Relaxed structures: GeGaSbSe

Sheets with different numbers of (0001) layers were taken from layered GeGaSbSe, stacked as in the bulk. Indices refer to the conventional cell of the ordered crystal (P3m1). Each sheet stands free in vacuum, and its atoms and in-plane lattice relaxed.

GeGaSbSe (P3m1), relaxed in HSE06+D3 (VASP):
{"group": "P3m1", "cell": {"a": 3.962, "c": 8.454}, "sites": [["Ga", "1a", 0, 0, 0.0004], ["Ge", "1a", 0, 0, 0.2883], ["Sb", "1b", "1/3", "2/3", 0.4383], ["Se", "1c", "2/3", "1/3", 0.8766]]}

GeGaSbSe (P3m1), relaxed in rVV10 (Quantum ESPRESSO) (doubtful: it relaxed to a cell whose proportions differ from the given one's by over 8%):
{"group": "P3m1", "cell": {"a": 4.091, "c": 7.75}, "sites": [["Ga", "1a", 0, 0, 0.984], ["Ge", "1a", 0, 0, 0.304], ["Sb", "1b", "1/3", "2/3", 0.4669], ["Se", "1c", "2/3", "1/3", 0.8487]]}

GeGaSbSe (P3m1), relaxed in optB86b-vdW (VASP) (doubtful: it relaxed to a cell whose proportions differ from the given one's by over 8%):
{"group": "P3m1", "cell": {"a": 4.026, "c": 7.777}, "sites": [["Ga", "1a", 0, 0, 0.9856], ["Ge", "1a", 0, 0, 0.3012], ["Sb", "1b", "1/3", "2/3", 0.4661], ["Se", "1c", "2/3", "1/3", 0.8507]]}

GeGaSbSe (P3m1), relaxed in LDA (CP2K) (doubtful: it relaxed to a cell whose proportions differ from the given one's by over 8%):
{"group": "P3m1", "cell": {"a": 3.947, "c": 7.612}, "sites": [["Ga", "1a", 0, 0, 0.9865], ["Ge", "1a", 0, 0, 0.3018], ["Sb", "1b", "1/3", "2/3", 0.4655], ["Se", "1c", "2/3", "1/3", 0.8499]]}

A sheet of GeGaSbSe (P3m1), 1 layer, relaxed in HSE06+D3 (VASP):
4
Lattice="3.9331 0 0 -1.9665 3.4061 0 0 0 17.7901" pbc="T T F"
Sb 0 2.271 6.507
Ge 0 0 7.789
Ga 0 0 10.219
Se 1.967 1.135 11.28

A sheet of GeGaSbSe (P3m1), 1 layer, relaxed in rVV10 (Quantum ESPRESSO):
4
Lattice="4.0291 0 0 -2.0145 3.4893 0 0 0 17.7901" pbc="T T F"
Sb 0 2.326 6.468
Ge 0 0 7.766
Ga 0 0 10.24
Se 2.015 1.163 11.321

A sheet of GeGaSbSe (P3m1), 1 layer, relaxed in r2SCAN+D3(BJ) (our DFT code):
4
Lattice="3.9402 0 0 -1.9701 3.4123 0 0 0 17.7901" pbc="T T F"
Sb 0 2.275 6.52
Ge 0 0 7.797
Ga 0 0 10.211
Se 1.97 1.137 11.267

A sheet of GeGaSbSe (P3m1), 1 layer, relaxed in optB86b-vdW (VASP):
4
Lattice="3.973 0 0 -1.9865 3.4407 0 0 0 17.7901" pbc="T T F"
Sb 0 2.294 6.472
Ge 0 0 7.784
Ga 0 0 10.231
Se 1.986 1.147 11.308

A sheet of GeGaSbSe (P3m1), 1 layer, relaxed in LDA (CP2K):
4
Lattice="3.8996 0 0 -1.9498 3.3771 0 0 0 17.7901" pbc="T T F"
Sb 0 2.251 6.532
Ge 0 0 7.804
Ga 0 0 10.196
Se 1.95 1.126 11.263

A sheet of GeGaSbSe (P3m1), 2 layers, relaxed in HSE06+D3 (VASP):
8
Lattice="3.9468 0 0 -1.9734 3.4181 0 0 0 25.5685" pbc="T T F"
Sb 0 2.279 6.309
Ge 0 0 7.586
Ga 0 0 10.014
Se 1.973 1.139 11.064
Sb 0 2.279 14.501
Ge 0 0 15.772
Ga 0 0 18.203
Se 1.973 1.139 19.254

A sheet of GeGaSbSe (P3m1), 2 layers, relaxed in rVV10 (Quantum ESPRESSO):
8
Lattice="4.0505 0 0 -2.0253 3.5079 0 0 0 25.5685" pbc="T T F"
Sb 0 2.339 6.41
Ge 0 0 7.7
Ga 0 0 10.176
Se 2.025 1.169 11.251
Sb 0 2.339 14.325
Ge 0 0 15.609
Ga 0 0 18.087
Se 2.025 1.169 19.148

A sheet of GeGaSbSe (P3m1), 2 layers, relaxed in r2SCAN+D3(BJ) (our DFT code):
8
Lattice="3.947 0 0 -1.9735 3.4182 0 0 0 25.5685" pbc="T T F"
Sb 0 2.279 6.372
Ge 0 0 7.645
Ga 0 0 10.059
Se 1.974 1.139 11.109
Sb 0 2.279 14.457
Ge 0 0 15.727
Ga 0 0 18.143
Se 1.974 1.139 19.191

A sheet of GeGaSbSe (P3m1), 2 layers, relaxed in optB86b-vdW (VASP):
8
Lattice="3.9915 0 0 -1.9958 3.4568 0 0 0 25.5685" pbc="T T F"
Sb 0 2.305 6.402
Ge 0 0 7.707
Ga 0 0 10.156
Se 1.996 1.152 11.229
Sb 0 2.305 14.337
Ge 0 0 15.637
Ga 0 0 18.089
Se 1.996 1.152 19.149

A sheet of GeGaSbSe (P3m1), 2 layers, relaxed in LDA (CP2K):
8
Lattice="3.9192 0 0 -1.9596 3.3942 0 0 0 25.5685" pbc="T T F"
Sb 0 2.263 6.569
Ge 0 0 7.832
Ga 0 0 10.226
Se 1.96 1.131 11.287
Sb 0 2.263 14.294
Ge 0 0 15.552
Ga 0 0 17.948
Se 1.96 1.131 18.996
